Mg3Y6CuNi2 (Cmmm)

This crystal was derived from MgY2Cu (P4/mmm) by replacing 66.7% of the Cu by Ni in an ordered pattern.

Method
r2SCAN: meta-GGA DFT, gave the structure
HSE06: hybrid DFT, relaxed for itself
PBEsol: plane-wave DFT, relaxed for itself
MACE-MPA-0: machine-learned potential, relaxed for itself

Computing times, on virtual CPUs of a shared AMD EPYC server
Method | k-points | One run
r2SCAN | 7×7×4 | 1.9 min on 1 CPU
PBEsol | 7×7×4 | 66 s on 1 CPU
HSE06 | 7×7×4 | 74 s on 12 CPUs
MACE-MPA-0 | n/a | under 1 s on 1 CPU
One run is the wall time to compute the 12-atom cell from scratch, at fixed geometry with those k-points, plus any analysis of its bands, orbitals and charges, which differs between methods.

The properties listed below are for a state with no moment on Ni. HSE06 tends to make a metal's bands too wide and its moments too large, so a GGA is often nearer to measurement. The density of states is a broadened average over interpolated bands, and can be 20% or more from the value at the Fermi level itself.

Structure
The crystal is orthorhombic (Cmmm). Its primitive cell in extended XYZ format, in Å:
12
Lattice="3.4506 3.4506 0 -6.8887 3.4381 0 0 0 8.0347" pbc="T T T"
Mg -5.161 5.161 0
Mg -1.719 5.17 0
Mg -1.721 1.721 0
Ni 1.699 1.752 4.017
Ni -1.69 5.141 4.017
Cu -1.721 1.721 4.017
Y -3.414 6.865 2.391
Y -3.466 3.466 2.391
Y 0.004 3.446 2.368
Y -3.414 6.865 5.644
Y -3.466 3.466 5.644
Y 0.004 3.446 5.667

Properties
Formation energy (eV/atom): r2SCAN gives −0.215, HSE06 gives −0.234, PBEsol gives −0.206, MACE-MPA-0 gives −0.216
Volume per atom (Å³): r2SCAN gives 23.86, HSE06 gives 24.07, PBEsol gives 23.03, MACE-MPA-0 gives 23.78
Bulk modulus (GPa): PBEsol gives 52, MACE-MPA-0 gives 51
Density of states within 0.4 eV of E_F (states/eV per atom): r2SCAN gives 0.69, HSE06 gives 0.56, PBEsol gives 0.80

It has no band gap in r2SCAN. It has none in HSE06 either.

Stability
At 0 K, r2SCAN finds no imaginary vibration at the zone centre. Its r2SCAN energy of mixing from MgY2Cu and MgY2Ni in the P4/mmm structure is −4 meV/atom.